Relaxed structures: In3NPAs

Shear strain was applied to In3NPAs between [010] and [001]. The strain is the decrease of the right angle between them, in hundredths of a radian. Indices refer to the conventional cell of the ordered crystal (Imm2). On the tetragonal axes of the simpler crystal in which P and As aren't told apart, [001] is of the type <001> and [010] is of the type <100>. Only the atoms relaxed in the strained cells.

In3NPAs (Imm2), relaxed in SCAN (VASP):
{"group": "Imm2", "cell": {"a": 4.009, "b": 4.017, "c": 16.78}, "sites": [["As", "2a", 0, 0, 0.3245], ["In", "2b", 0, 0.5, 0.1016], ["In", "2b", 0, 0.5, 0.4207], ["In", "2b", 0, 0.5, 0.7274], ["N", "2a", 0, 0, 0.6644], ["P", "2a", 0, 0, 0.0114]]}

In3NPAs (Imm2), relaxed in PBE (CP2K):
{"group": "Imm2", "cell": {"a": 4.076, "b": 4.082, "c": 17.099}, "sites": [["As", "2b", 0, 0.5, 0.3247], ["In", "2a", 0, 0, 0.1012], ["In", "2a", 0, 0, 0.421], ["In", "2a", 0, 0, 0.7277], ["N", "2b", 0, 0.5, 0.6643], ["P", "2b", 0, 0.5, 0.0111]]}

In3NPAs (Imm2), +2.25% shear strain between [010] and [001], relaxed in PBEsol (VASP):
{"group": "Cm", "cell": {"a": 17.128, "b": 4.01, "c": 4.014, "beta": 102.26}, "sites": [["As", "2a", 0.1758, 0.5, 0.6716], ["In", "2a", 0.0791, 0.5, 0.0815], ["In", "2a", 0.273, 0, 0.7804], ["In", "2a", 0.3979, 0.5, 0.3975], ["N", "2a", 0.3356, 0, 0.3369], ["P", "2a", 0.4886, 0.5, 0.9821]]}

In3NPAs (Imm2), +2.25% shear strain between [010] and [001], relaxed in PBE (CP2K):
{"group": "Cm", "cell": {"a": 17.49, "b": 4.076, "c": 4.082, "beta": 102.21}, "sites": [["As", "2a", 0.1754, 0.5, 0.671], ["In", "2a", 0.079, 0.5, 0.0808], ["In", "2a", 0.2722, 0, 0.7792], ["In", "2a", 0.3988, 0.5, 0.3986], ["N", "2a", 0.3357, 0, 0.3371], ["P", "2a", 0.4889, 0.5, 0.9831]]}

In3NPAs (Imm2), +4.5% shear strain between [010] and [001], relaxed in PBEsol (VASP):
{"group": "Cm", "cell": {"a": 17.042, "b": 4.01, "c": 4.015, "beta": 101.03}, "sites": [["As", "2a", 0.176, 0.5, 0.6665], ["In", "2a", 0.079, 0.5, 0.0828], ["In", "2a", 0.2729, 0, 0.7885], ["In", "2a", 0.3978, 0.5, 0.3974], ["N", "2a", 0.3356, 0, 0.3387], ["P", "2a", 0.4887, 0.5, 0.9762]]}

In3NPAs (Imm2), +4.5% shear strain between [010] and [001], relaxed in PBE (CP2K):
{"group": "Cm", "cell": {"a": 17.404, "b": 4.076, "c": 4.083, "beta": 100.98}, "sites": [["As", "2a", 0.1755, 0.5, 0.6669], ["In", "2a", 0.0789, 0.5, 0.0825], ["In", "2a", 0.2722, 0, 0.7864], ["In", "2a", 0.3987, 0.5, 0.3983], ["N", "2a", 0.3357, 0, 0.3385], ["P", "2a", 0.489, 0.5, 0.9774]]}

In3NPAs (Imm2), +6.75% shear strain between [010] and [001], relaxed in PBEsol (VASP):
{"group": "Cm", "cell": {"a": 16.959, "b": 4.01, "c": 4.016, "beta": 99.8}, "sites": [["As", "2a", 0.1763, 0.5, 0.6623], ["In", "2a", 0.0789, 0.5, 0.0848], ["In", "2a", 0.2727, 0, 0.7958], ["In", "2a", 0.3977, 0.5, 0.3971], ["N", "2a", 0.3356, 0, 0.3399], ["P", "2a", 0.4888, 0.5, 0.9701]]}

In3NPAs (Imm2), +6.75% shear strain between [010] and [001], relaxed in SCAN (VASP):
{"group": "Cm", "cell": {"a": 16.998, "b": 4.009, "c": 4.02, "beta": 99.78}, "sites": [["As", "2a", 0.1762, 0.5, 0.6632], ["In", "2a", 0.0794, 0.5, 0.0855], ["In", "2a", 0.272, 0, 0.7945], ["In", "2a", 0.3978, 0.5, 0.3969], ["N", "2a", 0.3354, 0, 0.3396], ["P", "2a", 0.4891, 0.5, 0.9701]]}

In3NPAs (Imm2), +6.75% shear strain between [010] and [001], relaxed in PBE (CP2K):
{"group": "Cm", "cell": {"a": 17.319, "b": 4.076, "c": 4.084, "beta": 99.74}, "sites": [["As", "2a", 0.1758, 0.5, 0.6629], ["In", "2a", 0.0788, 0.5, 0.0842], ["In", "2a", 0.272, 0, 0.7932], ["In", "2a", 0.3986, 0.5, 0.3981], ["N", "2a", 0.3357, 0, 0.3399], ["P", "2a", 0.4891, 0.5, 0.9718]]}
